Relaxed structures from a DFT study of interstitial K in HfSiO4 (I41/amd)

They can include metastable forms and reference structures, such as a clean host or a free molecule. Learned potentials proposed many of the starting structures, and made any amorphous part.

A periodic cell (Hf42KO168Si42, charge +1), relaxed in r2SCAN:
253
Lattice="-13.1625 0 5.9708 -6.5812 -13.1625 0 3.2906 3.2906 14.927" pbc="T T T"
O -4.508 -8.208 0.341
Si -3.292 -4.925 0.739
O -6.702 -10.173 1.101
O -6.88 -12.575 1.177
O -9.893 -12.727 1.814
O -3.286 -6.137 1.824
O -3.293 -3.708 1.818
Si -6.795 -11.294 2.235
Si -6.581 -4.901 2.245
Hf -3.322 -1.635 2.233
O -1.234 -1.693 2.621
O -7.806 -8.198 2.66
O -5.367 -8.199 2.659
O -5.376 -1.632 2.653
O -11.976 -11.518 3.315
O -5.512 -11.22 3.296
O -7.799 -4.908 3.32
O -5.362 -4.915 3.319
O -7.912 -11.389 3.373
Hf -9.933 -11.507 3.747
Si -6.586 -8.198 3.738
Hf -9.872 -4.939 3.729
Hf -3.289 -4.921 3.732
Si -6.59 -1.642 3.733
O -9.902 -9.439 4.145
O -9.885 -7.008 4.147
O -3.292 -6.988 4.146
O -3.278 -2.854 4.142
O -3.29 -0.424 4.134
O -9.909 -2.863 4.163
O 0.068 -0.445 4.666
O -13.15 -9.454 4.806
O -6.616 -9.395 4.847
O -13.165 -7.031 4.808
O -6.577 -6.981 4.813
O -6.561 -2.857 4.813
O -6.59 -0.43 4.819
Hf -13.152 -11.516 5.212
Hf -6.595 -11.484 5.202
Si -9.883 -8.227 5.226
Hf -13.173 -4.988 5.205
Hf -6.572 -4.931 5.229
Si -9.88 -1.654 5.25
Si -3.27 -1.636 5.218
O -11.088 -11.525 5.645
O -15.204 -11.4 5.562
O -11.095 -4.955 5.648
O -8.652 -4.965 5.629
O -2.074 -4.952 5.644
O -4.502 -4.929 5.641
O -8.654 -11.538 5.653
O -17.661 -11.577 5.783
O -15.241 -8.231 6.301
O -11.096 -8.24 6.309
O -8.666 -8.227 6.306
O -4.509 -8.207 6.308
O -8.633 -1.739 6.307
O -4.485 -1.646 6.297
O -2.055 -1.614 6.297
O -11.078 -1.633 6.368
Si -16.319 -11.469 6.72
Si -9.865 -11.533 6.724
Hf -13.165 -8.25 6.722
Hf -6.589 -8.221 6.719
Si -9.864 -5.007 6.702
Si -3.288 -4.939 6.723
Hf -13.264 -1.79 6.68
Hf -6.527 -1.654 6.703
O -13.161 -10.318 7.133
O -6.561 -10.313 7.115
O -13.159 -6.196 7.132
O -6.581 -6.152 7.133
O -13.226 -3.801 7.074
O -6.568 -3.722 7.133
O -6.563 0.415 7.141
O 0.03 0.418 7.085
O -16.409 -10.275 7.828
O -9.864 -10.315 7.798
O -9.875 -6.197 7.799
O -3.294 -6.151 7.808
O -9.819 -3.797 7.797
O -3.274 -3.718 7.796
O -3.287 0.415 7.8
O -9.418 0.484 7.761
Si -13.122 -11.528 8.215
Hf -9.873 -8.258 8.211
Hf -16.458 -8.189 8.21
Hf -3.294 -8.222 8.222
Si -13.164 -4.981 8.21
Si -6.574 -4.941 8.214
Hf -9.683 -1.835 8.212
Hf -3.256 -1.649 8.211
K -11.557 0.032 8.205
Si 0.018 1.625 8.187
O -11.946 -8.254 8.63
O -14.382 -8.236 8.63
O -7.796 -8.239 8.622
O -5.362 -8.231 8.625
O -7.719 -1.699 8.625
O -5.316 -1.647 8.622
O -1.19 -1.645 8.614
O -11.993 -2.108 8.661
O -14.301 -11.461 9.349
O -11.906 -11.531 9.288
O -11.942 -4.964 9.281
O -14.377 -4.945 9.289
O -7.793 -4.948 9.293
O -5.359 -4.937 9.291
O -1.2 1.621 9.267
O 1.227 1.629 9.278
Hf -16.313 -11.415 9.74
Si -13.163 -8.242 9.707
Si -6.579 -8.235 9.701
Hf -9.866 -4.991 9.719
Hf -3.286 -4.937 9.708
Si -13.203 -1.79 9.702
Si -6.507 -1.657 9.718
Si 0.023 -1.651 9.698
Hf -3.265 1.632 9.698
O -9.866 -9.461 10.119
O -16.428 -9.407 10.134
O -9.876 -7.033 10.12
O -3.275 -7.014 10.136
O -9.774 -2.885 10.114
O -3.275 -2.863 10.115
O -9.885 -0.441 10.052
O -3.267 -0.434 10.116
O -6.578 -9.453 10.777
O -13.151 -9.448 10.8
O -13.166 -7.025 10.785
O -6.577 -7.019 10.783
O -6.546 -2.867 10.791
O -6.557 -0.427 10.773
O 0.019 -0.434 10.776
O -13.272 -2.906 10.86
Si -16.451 -8.186 11.213
Si -9.876 -8.248 11.2
Si -3.279 -8.232 11.214
Hf -13.169 -4.971 11.215
Hf -6.576 -4.946 11.196
Si -9.857 -1.639 11.171
Si -3.278 -1.648 11.196
Hf -6.531 1.65 11.215
Hf 0.007 1.642 11.182
O -17.645 -11.514 11.552
O -15.225 -11.504 11.612
O -8.656 -4.959 11.607
O -11.085 -4.934 11.6
O -4.507 -4.927 11.606
O -2.073 -4.915 11.599
O -4.486 1.641 11.608
O -2.059 1.644 11.602
O 2.076 1.658 11.615
O -11.086 -1.669 12.233
O -15.235 -8.208 12.288
O -11.093 -8.234 12.278
O -8.66 -8.232 12.273
O -4.501 -8.24 12.286
O -8.647 -1.61 12.257
O -4.499 -1.636 12.272
O -2.066 -1.643 12.276
Si -16.465 -11.514 12.682
Hf -13.162 -8.236 12.698
Hf -6.59 -8.222 12.683
Si -9.871 -4.936 12.687
Si -3.286 -4.921 12.678
Hf -13.149 -1.664 12.687
Hf 0 -1.652 12.68
Hf -6.571 -1.647 12.69
Si -3.272 1.65 12.686
O -13.157 -10.307 13.11
O -6.593 -10.3 13.095
O -13.157 -6.161 13.107
O -6.587 -6.142 13.093
O -13.145 -3.729 13.127
O -6.593 -3.713 13.096
O -6.577 0.429 13.102
O -0.013 0.424 13.089
O -3.275 -6.138 13.746
O -16.465 -10.299 13.761
O -9.872 -10.298 13.762
O -9.883 -6.15 13.766
O -9.866 -3.713 13.756
O -3.29 -3.7 13.758
O -9.882 0.427 13.75
O -3.285 0.436 13.764
Hf -9.881 -8.223 14.174
Hf -3.329 -8.201 14.199
Si -13.156 -4.948 14.194
Si -6.589 -4.927 14.177
Hf -9.86 -1.646 14.168
Hf -3.287 -1.623 14.177
Si -6.586 1.64 14.189
Si -0.037 1.642 14.161
O -14.382 -8.239 14.599
O -11.952 -8.233 14.603
O -7.825 -8.227 14.587
O -5.414 -8.185 14.552
O -11.929 -1.645 14.58
O -7.795 -1.641 14.589
O -5.364 -1.636 14.593
O -1.22 -1.637 14.592
O 1.182 1.619 15.242
O -14.376 -4.952 15.266
O -11.942 -4.951 15.271
O -7.804 -4.931 15.256
O -5.373 -4.902 15.254
O -7.805 1.639 15.264
O -5.373 1.643 15.27
O -1.236 1.651 15.255
Si -13.169 -8.236 15.681
Si -6.609 -8.218 15.662
Hf -9.872 -4.935 15.671
Hf -3.299 -4.857 15.65
Si -6.58 -1.639 15.673
Hf -9.873 1.648 15.674
Hf -3.305 1.656 15.668
O -16.441 -9.445 16.097
O -9.881 -9.444 16.078
O -9.877 -7.007 16.079
O -9.869 -2.858 16.076
O -3.294 -2.821 16.087
O -9.864 -0.424 16.083
O -3.291 -0.402 16.087
O -6.603 -7.001 16.741
O -13.15 -2.868 16.745
O -13.176 -9.45 16.767
O -13.176 -7.021 16.763
O -6.584 -2.853 16.756
O -6.587 -0.424 16.757
Si -9.893 -8.226 17.149
Hf -13.166 -4.941 17.168
Hf -6.586 -4.93 17.162
Si -9.868 -1.645 17.158
Hf -6.586 1.643 17.181
O -11.094 -4.949 17.583
O -8.66 -4.935 17.57
O -4.52 1.646 17.591
O -8.654 1.659 17.598
O -11.105 -8.239 18.221
O -11.084 -1.655 18.239
O -8.657 -1.649 18.247
O -15.237 -8.246 18.29
Hf -13.161 -8.224 18.662
Si -9.872 -4.952 18.651
Si -9.874 1.661 18.668
O -13.202 -6.155 19.077
O -13.164 -3.721 19.067
O -6.565 2.868 19.116
O -9.888 0.419 19.736
O -9.876 2.841 19.796
Si -13.17 -4.933 20.151
O -11.954 -1.658 20.549

A periodic cell (Hf42KO168Si42, charge -1), relaxed in r2SCAN:
253
Lattice="-13.1625 0 5.9708 -6.5812 -13.1625 0 3.2906 3.2906 14.927" pbc="T T T"
O -4.502 -8.215 0.335
Si -3.249 -4.922 0.74
O -6.583 -12.72 1.151
O -6.583 -10.288 1.162
O -9.883 -12.724 1.836
O -3.261 -6.139 1.824
O -3.265 -3.707 1.825
Si -6.585 -11.507 2.235
Hf -3.286 -1.637 2.245
Si -6.555 -4.928 2.252
O -1.205 -1.633 2.646
O -7.772 -8.241 2.656
O -5.348 -8.213 2.652
O -5.359 -1.643 2.661
O -11.953 -11.498 3.311
O -7.804 -11.505 3.312
O -5.318 -4.93 3.309
O -7.734 -4.896 3.366
Hf -9.878 -11.513 3.734
Si -6.555 -8.218 3.737
Hf -3.258 -4.923 3.725
Si -6.579 -1.635 3.736
Hf -9.819 -4.814 3.916
O -9.853 -9.424 4.141
O -9.919 -6.988 4.116
O -3.279 -6.999 4.144
O -3.279 -2.851 4.146
O -3.289 -0.419 4.148
O -9.7 -2.773 4.186
O -13.077 -7.003 4.733
O -13.202 -9.45 4.825
O -6.572 -9.433 4.812
O -6.563 -6.997 4.809
O -6.568 -2.843 4.825
O -6.585 -0.414 4.81
O -0.002 -0.415 4.789
Hf -13.173 -11.515 5.233
Hf -6.589 -11.51 5.22
Si -9.879 -8.195 5.214
Hf -13.056 -4.858 5.179
Hf -6.529 -4.917 5.223
Si -9.841 -1.567 5.25
Si -3.295 -1.637 5.227
O -17.677 -11.488 5.635
O -15.241 -11.498 5.64
O -11.094 -11.508 5.632
O -8.67 -11.496 5.625
O -4.482 -4.922 5.634
O -2.062 -4.934 5.628
O -8.586 -4.911 5.706
O -11.02 -5.044 5.835
O -15.227 -8.203 6.292
O -11.08 -8.219 6.309
O -8.653 -8.19 6.286
O -4.508 -8.219 6.3
O -11.079 -1.64 6.296
O -8.639 -1.57 6.342
O -4.507 -1.631 6.303
O -2.083 -1.638 6.305
Si -16.46 -11.494 6.713
Si -9.878 -11.512 6.714
Hf -13.153 -8.197 6.706
Hf -6.581 -8.213 6.717
Si -3.271 -4.929 6.717
Hf -13.174 -1.634 6.713
Hf -6.552 -1.631 6.735
Si -9.778 -4.954 6.815
O -13.156 -10.282 7.134
O -6.572 -10.273 7.127
O -13.163 -6.162 7.126
O -6.553 -6.142 7.137
O -13.123 -3.701 7.14
O -6.543 -3.705 7.143
O -6.572 0.447 7.13
O -0.06 0.479 7.081
O -16.452 -10.279 7.793
O -9.883 -10.291 7.786
O -3.293 -6.153 7.786
O -9.795 -3.709 7.843
O -3.277 -3.715 7.796
O -3.29 0.437 7.797
O -9.884 0.452 7.791
O -9.743 -6.164 7.884
Si -13.16 -11.499 8.21
Si -6.608 -11.5 8.197
Hf -16.439 -8.206 8.206
Hf -9.868 -8.233 8.223
Hf -3.298 -8.227 8.211
Si -13.133 -4.939 8.189
Si -6.555 -4.925 8.214
Hf -9.85 -1.631 8.213
Hf -3.217 -1.64 8.228
O -14.373 -8.228 8.618
O -11.939 -8.219 8.622
O -7.796 -8.228 8.623
O -5.367 -8.219 8.624
O -11.925 -1.629 8.621
O -7.768 -1.634 8.629
O -5.333 -1.63 8.631
O -1.182 -1.619 8.631
O -18.53 -11.507 9.281
O -14.381 -11.507 9.283
O -11.948 -11.507 9.291
O -14.349 -4.932 9.278
O -11.915 -4.949 9.27
O -7.763 -4.922 9.302
O -5.344 -4.934 9.297
O 1.187 1.597 9.28
O -1.248 1.719 9.267
Hf -16.456 -11.5 9.689
Si -13.158 -8.226 9.697
Si -6.583 -8.222 9.705
Hf -9.846 -4.941 9.718
Hf -3.289 -4.935 9.705
Si -13.147 -1.639 9.692
Si -6.551 -1.638 9.706
Hf -3.297 1.644 9.703
Si 0.098 -1.558 9.767
O -16.454 -9.43 10.109
O -9.89 -9.446 10.11
O -9.873 -7.021 10.142
O -3.304 -7.018 10.107
O -9.824 -2.86 10.106
O -3.28 -2.863 10.124
O -9.826 -0.415 10.09
O -3.287 -0.421 10.134
O -13.163 -9.443 10.778
O -6.586 -9.434 10.785
O -13.159 -7.012 10.774
O -6.582 -7.004 10.784
O -13.153 -2.864 10.756
O -6.564 -2.857 10.784
O -6.573 -0.422 10.786
O -0.409 -0.335 10.818
Hf -13.174 -11.516 11.194
Si -16.454 -8.217 11.192
Si -9.88 -8.243 11.204
Si -3.304 -8.233 11.189
Hf -13.155 -4.931 11.174
Hf -6.571 -4.929 11.195
Si -9.831 -1.635 11.16
Si -3.283 -1.647 11.202
Hf -0.054 1.638 11.203
O -17.673 -11.508 11.593
O -15.244 -11.492 11.594
O -11.083 -4.955 11.588
O -8.643 -4.972 11.59
O -2.096 -4.961 11.612
O -4.518 -4.941 11.62
O -4.535 1.64 11.621
O 2.056 1.597 11.588
O -2.113 1.717 11.616
O -11.069 -1.64 12.191
O -11.098 -8.251 12.281
O -15.241 -8.231 12.272
O -8.666 -8.246 12.285
O -4.518 -8.211 12.271
O -2.119 -1.673 12.341
O -8.629 -1.638 12.261
O -4.517 -1.646 12.259
Si -16.459 -11.502 12.674
Hf -13.173 -8.232 12.684
Hf -6.588 -8.223 12.686
Si -9.864 -4.966 12.653
Si -3.302 -4.94 12.696
Hf -13.182 -1.628 12.668
Hf -6.565 -1.641 12.693
Hf -0.045 -1.632 12.719
Si -3.318 1.65 12.695
O -13.183 -10.305 13.106
O -6.59 -10.288 13.109
O -13.185 -6.166 13.076
O -6.621 -6.147 13.116
O -13.178 -3.734 13.071
O -6.568 -3.714 13.105
O -6.613 0.428 13.109
O -0.009 0.442 13.128
O -9.891 -6.172 13.749
O -9.834 -3.745 13.699
O -9.854 0.434 13.732
O -16.472 -10.3 13.768
O -9.905 -10.307 13.785
O -3.291 -6.151 13.775
O -3.306 -3.726 13.781
O -3.29 0.43 13.768
Si -13.21 -4.947 14.15
Hf -9.907 -1.654 14.073
Hf -9.887 -8.256 14.184
Hf -3.295 -8.223 14.176
Si -6.603 -4.924 14.19
Hf -3.276 -1.643 14.184
Si -6.601 1.643 14.189
Si -0.009 1.665 14.195
O -12.018 -1.54 14.348
O -14.392 -8.229 14.592
O -11.961 -8.229 14.591
O -7.811 -8.224 14.603
O -5.373 -8.222 14.591
O -5.332 -1.577 14.552
O -1.205 -1.639 14.613
O -7.781 -1.703 14.665
O -14.416 -4.967 15.234
O -12.002 -5.005 15.23
O -5.371 -4.982 15.257
O -7.822 -4.866 15.276
O -7.814 1.637 15.272
O -5.378 1.646 15.263
O -1.23 1.658 15.269
O 1.192 1.697 15.29
Hf -9.97 -4.988 15.594
Si -13.177 -8.223 15.673
Si -6.586 -8.231 15.67
Hf -3.28 -4.93 15.672
Si -6.486 -1.621 15.681
Hf -9.888 1.605 15.666
Hf -3.299 1.641 15.684
O -10.402 -2.885 15.829
O -9.938 -0.485 16.007
O -16.472 -9.46 16.092
O -9.873 -9.448 16.092
O -9.916 -7.03 16.06
O -3.284 -2.857 16.098
O -3.279 -0.425 16.094
O -13.172 -9.443 16.748
O -6.574 -7.01 16.747
O -13.39 -2.897 16.74
O -6.331 -2.876 16.709
Si -11.035 -1.542 16.665
O -13.185 -7.008 16.752
O -6.539 -0.417 16.769
Si -9.884 -8.228 17.165
Hf -6.514 -4.971 17.163
Hf -13.204 -4.897 17.155
K -8.624 -2.723 17.161
Hf -6.587 1.647 17.179
O -8.674 -5.087 17.555
O -11.107 -4.929 17.558
O -8.664 1.63 17.599
O -4.497 1.672 17.571
O -15.249 -8.215 18.239
O -11.097 -8.217 18.243
O -11.047 -1.687 18.291
Hf -13.176 -8.195 18.646
Si -9.89 -4.983 18.642
O -8.452 -1.137 18.66
Si -9.9 1.644 18.658
O -13.167 -6.135 19.072
O -13.178 -3.705 19.076
O -6.593 2.918 19.081
O -9.881 2.895 19.709
O -10.011 0.511 19.813
Si -13.16 -4.92 20.149
O -11.933 -1.624 20.546

A periodic cell (Hf42KO168Si42, atomic moments summing to 0.9 μB), relaxed in r2SCAN:
253
Lattice="-13.1625 0 5.9708 -6.5812 -13.1625 0 3.2906 3.2906 14.927" pbc="T T T"
O -4.496 -8.192 0.327
Si -3.295 -4.911 0.742
O -6.613 -10.278 1.145
O -7.054 -12.692 1.214
O -9.898 -12.728 1.824
O -3.284 -6.119 1.83
O -3.308 -3.704 1.83
Si -6.716 -11.483 2.239
Si -6.582 -4.93 2.241
Hf -3.332 -1.638 2.244
O -5.358 -8.208 2.647
O -7.791 -8.228 2.655
O -1.255 -1.741 2.666
O -5.385 -1.642 2.658
O -11.946 -11.518 3.309
O -7.797 -4.952 3.317
O -5.366 -4.932 3.323
O -7.828 -11.396 3.402
Hf -9.882 -11.512 3.742
Si -6.571 -8.224 3.732
Hf -9.868 -4.968 3.713
Hf -3.295 -4.917 3.741
Si -6.598 -1.643 3.739
O -9.882 -9.451 4.145
O -9.865 -7.027 4.141
O -9.764 -2.904 4.059
O -3.284 -0.426 4.145
O -3.291 -6.992 4.162
O -3.315 -2.859 4.151
O -13.132 -9.448 4.799
O -6.537 -9.443 4.809
O -13.154 -7.021 4.802
O -6.578 -7.011 4.815
O -6.591 -2.865 4.811
O -6.577 -0.43 4.821
O -0.019 -0.428 4.774
Hf -13.101 -11.52 5.204
Hf -6.579 -11.517 5.222
Si -9.868 -8.24 5.226
Hf -13.164 -4.973 5.216
Hf -6.582 -4.939 5.229
Si -9.844 -1.79 5.222
Si -3.286 -1.643 5.226
O -11.058 -11.519 5.642
O -15.114 -11.397 5.583
O -17.501 -11.176 5.649
O -11.086 -4.97 5.634
O -8.655 -4.95 5.637
O -4.506 -4.936 5.644
O -2.072 -4.924 5.643
O -8.636 -11.529 5.666
O -11.053 -2.122 6.25
O -15.224 -8.207 6.294
O -11.082 -8.244 6.306
O -8.646 -8.248 6.297
O -4.506 -8.204 6.322
O -8.639 -1.688 6.317
O -2.063 -1.652 6.295
O -4.498 -1.641 6.307
Si -9.85 -11.528 6.734
Si -16.236 -11.294 6.72
Hf -13.154 -8.25 6.716
Hf -6.577 -8.228 6.719
Si -9.87 -4.975 6.717
Si -3.288 -4.936 6.723
Hf -13.334 -1.813 6.717
Hf -6.56 -1.646 6.728
K -11.463 0.052 6.715
O -13.143 -10.306 7.141
O -6.568 -10.305 7.127
O -13.158 -6.208 7.133
O -6.58 -6.157 7.132
O -13.204 -3.817 7.123
O -6.571 -3.725 7.134
O -6.553 0.426 7.141
O 0.015 0.426 7.12
O -9.863 -10.311 7.807
O -9.874 -6.197 7.789
O -3.284 -6.151 7.805
O -9.809 -3.803 7.848
O -3.285 -3.72 7.801
O -3.281 0.417 7.803
O -9.534 0.602 7.787
O -16.336 -10.171 7.858
Si -13.136 -11.521 8.223
Hf -16.443 -8.154 8.238
Hf -9.87 -8.245 8.214
Hf -3.29 -8.224 8.222
Si -13.169 -5.006 8.222
Si -6.573 -4.942 8.213
Hf -9.798 -1.748 8.215
Hf -3.273 -1.65 8.214
Si 0.005 1.64 8.205
O -14.372 -8.211 8.637
O -11.939 -8.245 8.633
O -7.795 -8.234 8.62
O -5.361 -8.229 8.633
O -7.75 -1.661 8.625
O -11.972 -1.638 8.557
O -5.333 -1.647 8.631
O -1.203 -1.642 8.613
O -18.537 -11.583 9.156
O -14.324 -11.473 9.339
O -11.917 -11.525 9.294
O -14.382 -4.965 9.302
O -11.944 -4.968 9.287
O -7.784 -4.955 9.3
O -5.355 -4.94 9.289
O -1.211 1.64 9.285
O 1.218 1.645 9.29
Hf -16.415 -11.497 9.682
Si -13.155 -8.228 9.713
Si -6.584 -8.229 9.703
Hf -9.862 -4.965 9.708
Hf -3.284 -4.935 9.706
Si -13.161 -1.657 9.675
Si -6.545 -1.645 9.711
Si 0.011 -1.64 9.694
Hf -3.283 1.638 9.711
O -9.874 -9.453 10.125
O -16.468 -9.43 10.145
O -9.875 -7.023 10.118
O -3.276 -7.011 10.132
O -9.876 -2.872 10.119
O -3.276 -2.861 10.118
O -9.875 -0.434 10.066
O -3.275 -0.43 10.118
O -13.154 -9.437 10.802
O -6.591 -9.445 10.781
O -13.158 -7.011 10.793
O -6.585 -7.013 10.783
O -13.129 -2.864 10.77
O -6.566 -2.862 10.785
O -6.564 -0.427 10.785
O 0.013 -0.422 10.772
Hf -13.157 -11.511 11.203
Si -16.456 -8.213 11.213
Si -9.885 -8.235 11.2
Si -3.278 -8.23 11.211
Hf -13.159 -4.94 11.199
Hf -6.579 -4.936 11.194
Si -9.873 -1.63 11.175
Si -3.283 -1.644 11.197
Hf -0.006 1.65 11.193
O -17.672 -11.526 11.573
O -15.244 -11.52 11.604
O -11.089 -4.941 11.607
O -8.656 -4.937 11.606
O -4.503 -4.919 11.603
O -2.067 -4.918 11.605
O -4.511 1.643 11.611
O -2.079 1.648 11.612
O 2.067 1.678 11.617
O -15.237 -8.214 12.289
O -11.099 -8.225 12.282
O -8.671 -8.225 12.278
O -4.519 -8.231 12.266
O -11.087 -1.625 12.256
O -8.655 -1.628 12.254
O -4.504 -1.638 12.271
O -2.07 -1.635 12.276
Si -16.467 -11.514 12.675
Hf -13.168 -8.226 12.701
Hf -6.61 -8.216 12.68
Si -9.873 -4.934 12.685
Si -3.286 -4.899 12.679
Hf -13.155 -1.648 12.672
Hf -6.578 -1.644 12.681
Hf 0 -1.637 12.679
Si -3.3 1.65 12.689
O -13.178 -10.301 13.109
O -6.613 -10.292 13.104
O -13.163 -6.153 13.106
O -6.594 -6.139 13.087
O -13.156 -3.719 13.098
O -6.58 -3.713 13.097
O -6.595 0.428 13.108
O -0.035 0.435 13.088
O -16.472 -10.298 13.759
O -9.898 -10.295 13.764
O -9.878 -6.147 13.767
O -3.3 -6.104 13.764
O -9.873 -3.711 13.756
O -3.285 -3.688 13.761
O -9.884 0.435 13.76
O -3.309 0.436 13.769
Hf -9.89 -8.223 14.182
Hf -3.391 -8.15 14.172
Si -13.16 -4.933 14.181
Si -6.579 -4.93 14.175
Hf -9.87 -1.639 14.165
Hf -3.293 -1.629 14.18
Si -6.603 1.644 14.185
Si -0.076 1.647 14.168
O -5.444 -8.16 14.538
O -14.384 -8.239 14.61
O -11.958 -8.238 14.614
O -7.838 -8.227 14.599
O -7.802 -1.656 14.578
O -5.367 -1.651 14.585
O -11.938 -1.645 14.582
O -1.223 -1.622 14.596
O -14.375 -4.934 15.26
O -11.942 -4.933 15.258
O -7.794 -4.936 15.254
O -5.362 -4.927 15.256
O -7.817 1.648 15.269
O -5.391 1.65 15.268
O 1.114 1.611 15.267
O -1.281 1.655 15.253
Si -13.173 -8.241 15.696
Si -6.615 -8.222 15.667
Hf -9.867 -4.931 15.666
Hf -3.279 -4.911 15.665
Si -6.587 -1.653 15.657
Hf -9.883 1.647 15.68
Hf -3.325 1.656 15.677
O -16.438 -9.445 16.098
O -9.878 -9.441 16.08
O -9.876 -7.003 16.085
O -9.862 -2.856 16.074
O -3.286 -2.849 16.084
O -9.877 -0.423 16.085
O -3.307 -0.417 16.096
O -6.584 -7.01 16.749
O -13.159 -2.854 16.744
O -6.583 -2.867 16.744
O -6.598 -0.433 16.723
O -13.184 -9.45 16.793
O -13.174 -7.015 16.765
Si -9.877 -8.225 17.155
Hf -13.152 -4.925 17.161
Hf -6.573 -4.944 17.16
Si -9.872 -1.645 17.159
Hf -6.597 1.635 17.17
O -11.073 -4.925 17.566
O -8.644 -4.935 17.568
O -8.662 1.622 17.614
O -4.525 1.679 17.588
O -11.089 -8.244 18.227
O -11.09 -1.665 18.235
O -8.656 -1.643 18.242
O -15.246 -8.232 18.293
Si -9.859 -4.942 18.647
Hf -13.15 -8.189 18.684
Si -9.89 1.648 18.684
O -13.113 -6.096 19.026
O -13.164 -3.689 19.067
O -6.654 2.845 19.207
O -9.974 0.394 19.724
O -9.867 2.839 19.802
Si -13.152 -4.907 20.143
O -11.953 -1.644 20.559
